Orthorhombic PtPdNiSi from first principles

This crystal was built from PtPdGeSi (Pmc21; itself made from PtSi by substitution) by replacing Ge by Ni.

Structure relaxed by PBEsol in the program GPAW. Also run on that structure: LAK (VASP). Relaxed separately: the machine-learned potential PET-OMat-S.

Computing times, on virtual CPUs of a shared server
Method | k-points | One run
PBEsol (GPAW) | 11×6×7 | 4.4 min on 8 CPUs
LAK (VASP) | 11×6×7 | not given
PET-OMat-S | n/a | under 1 s on 1 CPU
One run is the wall time to compute the 8-atom cell from scratch, at fixed geometry with those k-points, plus any analysis of its bands, orbitals and charges, which differs between methods.

The cell's proportions changed by 52% as it relaxed. The density of states is a broadened average over interpolated bands, and can be 20% or more from the value at the Fermi level itself. The properties listed below are for a state with no moment on Ni.

Method | Formation energy (eV/atom) | Volume per atom (Å³) | Bulk modulus (GPa) | Density of states at E_F (states/eV per atom)
PBEsol | −0.364 | 13.54 | n/a | 0.56
PET-OMat-S | −0.361 | 14.00 | 174 | n/a
LAK | n/a | n/a | n/a | 0.50

It has no band gap in PBEsol, and the states at the Fermi level are mainly Ni d and Pd d.

At 0 K, PET-OMat-S finds no imaginary vibration in a supercell of 64 atoms.

The crystal is orthorhombic (Pmc21). Its primitive cell in extended XYZ format, in Å:
8
Lattice="2.75 0 0 0 7.1146 0 0 0 5.5356" pbc="T T T"
Si 0 5.036 3.655
Si 0 2.079 0.887
Ni 1.375 5.615 1.975
Ni 1.375 1.5 4.743
Pd 0 0.52 2.717
Pd 0 6.595 5.485
Pt 1.375 3.058 2.724
Pt 1.375 4.057 5.492